Relaxed structures: Ru7Ir

In Ru7Ir, every Ir atom was replaced by Al, Rh or Pt. Each began in the structure of Ru7Ir, and the atoms and the lattice relaxed within its symmetry.

Ru7Ir (Fmm2), relaxed in PBEsol (our DFT code):
{"group": "Fmm2", "cell": {"a": 5.392, "b": 8.52, "c": 9.334}, "sites": [["Ir", "4a", 0, 0, 0.2916], ["Ru", "4a", 0, 0, 0.7915], ["Ru", "8b", 0.25, 0.25, 0.208], ["Ru", "8c", 0, 0.2496, 0.9588], ["Ru", "8d", 0.25, 0, 0.0416]]}

Ru7Ir (Fmm2), relaxed in LDA (VASP):
{"group": "Fmm2", "cell": {"a": 5.363, "b": 8.47, "c": 9.283}, "sites": [["Ir", "4a", 0, 0, 0.2917], ["Ru", "4a", 0, 0, 0.7915], ["Ru", "8b", 0.25, 0.25, 0.2078], ["Ru", "8c", 0, 0.2493, 0.959], ["Ru", "8d", 0.2498, 0, 0.5416]]}

Ru7Al (Fmm2), relaxed in r2SCAN (our DFT code):
{"group": "Fmm2", "cell": {"a": 5.422, "b": 8.559, "c": 9.346}, "sites": [["Al", "4a", 0, 0, 0.292], ["Ru", "4a", 0, 0, 0.7934], ["Ru", "8b", 0.25, 0.25, 0.2075], ["Ru", "8c", 0, 0.247, 0.9586], ["Ru", "8d", 0.2463, 0, 0.0412]]}

Ru7Al (Fmm2), relaxed in PBEsol (our DFT code):
{"group": "Fmm2", "cell": {"a": 5.396, "b": 8.533, "c": 9.31}, "sites": [["Al", "4a", 0, 0, 0.2922], ["Ru", "4a", 0, 0, 0.7933], ["Ru", "8b", 0.25, 0.25, 0.2073], ["Ru", "8c", 0, 0.2468, 0.9587], ["Ru", "8d", 0.2467, 0, 0.0413]]}

Ru7Al (Fmm2), relaxed in LDA (VASP):
{"group": "Fmm2", "cell": {"a": 5.365, "b": 8.477, "c": 9.253}, "sites": [["Al", "4a", 0, 0, 0.2922], ["Ru", "4a", 0, 0, 0.7932], ["Ru", "8b", 0.25, 0.25, 0.2072], ["Ru", "8c", 0, 0.2467, 0.9587], ["Ru", "8d", 0.2467, 0, 0.0413]]}

Ru7Rh (Fmm2), relaxed in r2SCAN (our DFT code):
{"group": "Fmm2", "cell": {"a": 5.409, "b": 8.533, "c": 9.366}, "sites": [["Rh", "4a", 0, 0, 0.2918], ["Ru", "4a", 0, 0, 0.7909], ["Ru", "8b", 0.25, 0.25, 0.2082], ["Ru", "8c", 0, 0.2483, 0.9584], ["Ru", "8d", 0.2493, 0, 0.5421]]}

Ru7Rh (Fmm2), relaxed in PBEsol (our DFT code):
{"group": "Fmm2", "cell": {"a": 5.383, "b": 8.504, "c": 9.321}, "sites": [["Rh", "4a", 0, 0, 0.2918], ["Ru", "4a", 0, 0, 0.7911], ["Ru", "8b", 0.25, 0.25, 0.2082], ["Ru", "8c", 0, 0.2485, 0.9584], ["Ru", "8d", 0.2495, 0, 0.542]]}

Ru7Rh (Fmm2), relaxed in LDA (VASP):
{"group": "Fmm2", "cell": {"a": 5.35, "b": 8.446, "c": 9.263}, "sites": [["Rh", "4a", 0, 0, 0.2918], ["Ru", "4a", 0, 0, 0.7911], ["Ru", "8b", 0.25, 0.25, 0.2082], ["Ru", "8c", 0, 0.2485, 0.9584], ["Ru", "8d", 0.2495, 0, 0.542]]}

Ru7Pt (Fmm2), relaxed in LDA (VASP):
{"group": "Fmm2", "cell": {"a": 5.369, "b": 8.502, "c": 9.304}, "sites": [["Pt", "4a", 0, 0, 0.2928], ["Ru", "4a", 0, 0, 0.7911], ["Ru", "8b", 0.25, 0.25, 0.2067], ["Ru", "8c", 0, 0.2465, 0.9591], ["Ru", "8d", 0.2486, 0, 0.5422]]}
